Relaxed structures: AlB2N3

Hydrostatic pressure was applied to AlB2N3. The atoms and the lattice relaxed at each pressure.

AlB2N3 (P3m1), relaxed in vdW-DF2 (VASP):
{"group": "P3m1", "cell": {"a": 2.799, "c": 6.837}, "sites": [["Al", "1a", 0, 0, 0.997], ["B", "1b", "1/3", "2/3", 0.3538], ["B", "1c", "2/3", "1/3", 0.6602], ["N", "1a", 0, 0, 0.2748], ["N", "1b", "1/3", "2/3", 0.5798], ["N", "1c", "2/3", "1/3", 0.8846]]}

AlB2N3 (P3m1), relaxed in AM05 (ABINIT):
{"group": "P3m1", "cell": {"a": 2.743, "c": 6.773}, "sites": [["Al", "1a", 0, 0, 0.999], ["B", "1b", "1/3", "2/3", 0.3531], ["B", "1c", "2/3", "1/3", 0.6582], ["N", "1a", 0, 0, 0.277], ["N", "1b", "1/3", "2/3", 0.5801], ["N", "1c", "2/3", "1/3", 0.8825]]}

AlB2N3 (P3m1), relaxed in r2SCAN0 (VASP):
{"group": "P3m1", "cell": {"a": 2.735, "c": 6.728}, "sites": [["Al", "1a", 0, 0, 0.9981], ["B", "1b", "1/3", "2/3", 0.3529], ["B", "1c", "2/3", "1/3", 0.6588], ["N", "1a", 0, 0, 0.2755], ["N", "1b", "1/3", "2/3", 0.5803], ["N", "1c", "2/3", "1/3", 0.8844]]}

AlB2N3 (P3m1), at 1.5 GPa, relaxed in r2SCAN (VASP):
{"group": "P3m1", "cell": {"a": 2.747, "c": 6.753}, "sites": [["Al", "1a", 0, 0, 0.9983], ["B", "1b", "1/3", "2/3", 0.3529], ["B", "1c", "2/3", "1/3", 0.6591], ["N", "1a", 0, 0, 0.2755], ["N", "1b", "1/3", "2/3", 0.5801], ["N", "1c", "2/3", "1/3", 0.8842]]}

AlB2N3 (P3m1), at 1.5 GPa, relaxed in PBEsol (Quantum ESPRESSO):
{"group": "P3m1", "cell": {"a": 2.741, "c": 6.771}, "sites": [["Al", "1a", 0, 0, 0.9992], ["B", "1b", "1/3", "2/3", 0.3532], ["B", "1c", "2/3", "1/3", 0.6581], ["N", "1a", 0, 0, 0.2772], ["N", "1b", "1/3", "2/3", 0.5801], ["N", "1c", "2/3", "1/3", 0.8822]]}

AlB2N3 (P3m1), at 1.5 GPa, relaxed in vdW-DF2 (VASP):
{"group": "P3m1", "cell": {"a": 2.793, "c": 6.827}, "sites": [["Al", "1a", 0, 0, 0.9971], ["B", "1b", "1/3", "2/3", 0.3537], ["B", "1c", "2/3", "1/3", 0.6601], ["N", "1a", 0, 0, 0.2748], ["N", "1b", "1/3", "2/3", 0.5798], ["N", "1c", "2/3", "1/3", 0.8845]]}

AlB2N3 (P3m1), at 1.5 GPa, relaxed in AM05 (ABINIT):
{"group": "P3m1", "cell": {"a": 2.738, "c": 6.763}, "sites": [["Al", "1a", 0, 0, 0.9992], ["B", "1b", "1/3", "2/3", 0.353], ["B", "1c", "2/3", "1/3", 0.6582], ["N", "1a", 0, 0, 0.277], ["N", "1b", "1/3", "2/3", 0.5801], ["N", "1c", "2/3", "1/3", 0.8825]]}

AlB2N3 (P3m1), at 1.5 GPa, relaxed in r2SCAN0 (VASP):
{"group": "P3m1", "cell": {"a": 2.731, "c": 6.719}, "sites": [["Al", "1a", 0, 0, 0.9983], ["B", "1b", "1/3", "2/3", 0.3528], ["B", "1c", "2/3", "1/3", 0.6587], ["N", "1a", 0, 0, 0.2755], ["N", "1b", "1/3", "2/3", 0.5803], ["N", "1c", "2/3", "1/3", 0.8844]]}

AlB2N3 (P3m1), at 3 GPa, relaxed in r2SCAN (VASP):
{"group": "P3m1", "cell": {"a": 2.742, "c": 6.744}, "sites": [["Al", "1a", 0, 0, 0.9984], ["B", "1b", "1/3", "2/3", 0.3529], ["B", "1c", "2/3", "1/3", 0.659], ["N", "1a", 0, 0, 0.2755], ["N", "1b", "1/3", "2/3", 0.5801], ["N", "1c", "2/3", "1/3", 0.8841]]}

AlB2N3 (P3m1), at 3 GPa, relaxed in PBEsol (Quantum ESPRESSO):
{"group": "P3m1", "cell": {"a": 2.736, "c": 6.761}, "sites": [["Al", "1a", 0, 0, 0.9993], ["B", "1b", "1/3", "2/3", 0.3532], ["B", "1c", "2/3", "1/3", 0.658], ["N", "1a", 0, 0, 0.2772], ["N", "1b", "1/3", "2/3", 0.5801], ["N", "1c", "2/3", "1/3", 0.8822]]}

AlB2N3 (P3m1), at 3 GPa, relaxed in vdW-DF2 (VASP):
{"group": "P3m1", "cell": {"a": 2.787, "c": 6.816}, "sites": [["Al", "1a", 0, 0, 0.9973], ["B", "1b", "1/3", "2/3", 0.3536], ["B", "1c", "2/3", "1/3", 0.66], ["N", "1a", 0, 0, 0.2749], ["N", "1b", "1/3", "2/3", 0.5798], ["N", "1c", "2/3", "1/3", 0.8845]]}

AlB2N3 (P3m1), at 3 GPa, relaxed in AM05 (ABINIT):
{"group": "P3m1", "cell": {"a": 2.733, "c": 6.754}, "sites": [["Al", "1a", 0, 0, 0.9993], ["B", "1b", "1/3", "2/3", 0.3529], ["B", "1c", "2/3", "1/3", 0.6581], ["N", "1a", 0, 0, 0.277], ["N", "1b", "1/3", "2/3", 0.5802], ["N", "1c", "2/3", "1/3", 0.8825]]}

AlB2N3 (P3m1), at 3 GPa, relaxed in r2SCAN0 (VASP):
{"group": "P3m1", "cell": {"a": 2.726, "c": 6.71}, "sites": [["Al", "1a", 0, 0, 0.9984], ["B", "1b", "1/3", "2/3", 0.3528], ["B", "1c", "2/3", "1/3", 0.6587], ["N", "1a", 0, 0, 0.2756], ["N", "1b", "1/3", "2/3", 0.5803], ["N", "1c", "2/3", "1/3", 0.8843]]}

AlB2N3 (P3m1), at 4.5 GPa, relaxed in r2SCAN (VASP):
{"group": "P3m1", "cell": {"a": 2.737, "c": 6.735}, "sites": [["Al", "1a", 0, 0, 0.9985], ["B", "1b", "1/3", "2/3", 0.3528], ["B", "1c", "2/3", "1/3", 0.6589], ["N", "1a", 0, 0, 0.2755], ["N", "1b", "1/3", "2/3", 0.5801], ["N", "1c", "2/3", "1/3", 0.8841]]}

AlB2N3 (P3m1), at 4.5 GPa, relaxed in PBEsol (Quantum ESPRESSO):
{"group": "P3m1", "cell": {"a": 2.731, "c": 6.752}, "sites": [["Al", "1a", 0, 0, 0.9994], ["B", "1b", "1/3", "2/3", 0.3531], ["B", "1c", "2/3", "1/3", 0.6579], ["N", "1a", 0, 0, 0.2773], ["N", "1b", "1/3", "2/3", 0.5801], ["N", "1c", "2/3", "1/3", 0.8822]]}

AlB2N3 (P3m1), at 4.5 GPa, relaxed in vdW-DF2 (VASP):
{"group": "P3m1", "cell": {"a": 2.782, "c": 6.806}, "sites": [["Al", "1a", 0, 0, 0.9974], ["B", "1b", "1/3", "2/3", 0.3535], ["B", "1c", "2/3", "1/3", 0.6599], ["N", "1a", 0, 0, 0.2749], ["N", "1b", "1/3", "2/3", 0.5798], ["N", "1c", "2/3", "1/3", 0.8845]]}

AlB2N3 (P3m1), at 4.5 GPa, relaxed in AM05 (ABINIT):
{"group": "P3m1", "cell": {"a": 2.728, "c": 6.745}, "sites": [["Al", "1a", 0, 0, 0.9995], ["B", "1b", "1/3", "2/3", 0.3529], ["B", "1c", "2/3", "1/3", 0.658], ["N", "1a", 0, 0, 0.2771], ["N", "1b", "1/3", "2/3", 0.5802], ["N", "1c", "2/3", "1/3", 0.8824]]}

AlB2N3 (P3m1), at 4.5 GPa, relaxed in r2SCAN0 (VASP):
{"group": "P3m1", "cell": {"a": 2.721, "c": 6.702}, "sites": [["Al", "1a", 0, 0, 0.9985], ["B", "1b", "1/3", "2/3", 0.3527], ["B", "1c", "2/3", "1/3", 0.6586], ["N", "1a", 0, 0, 0.2756], ["N", "1b", "1/3", "2/3", 0.5803], ["N", "1c", "2/3", "1/3", 0.8843]]}
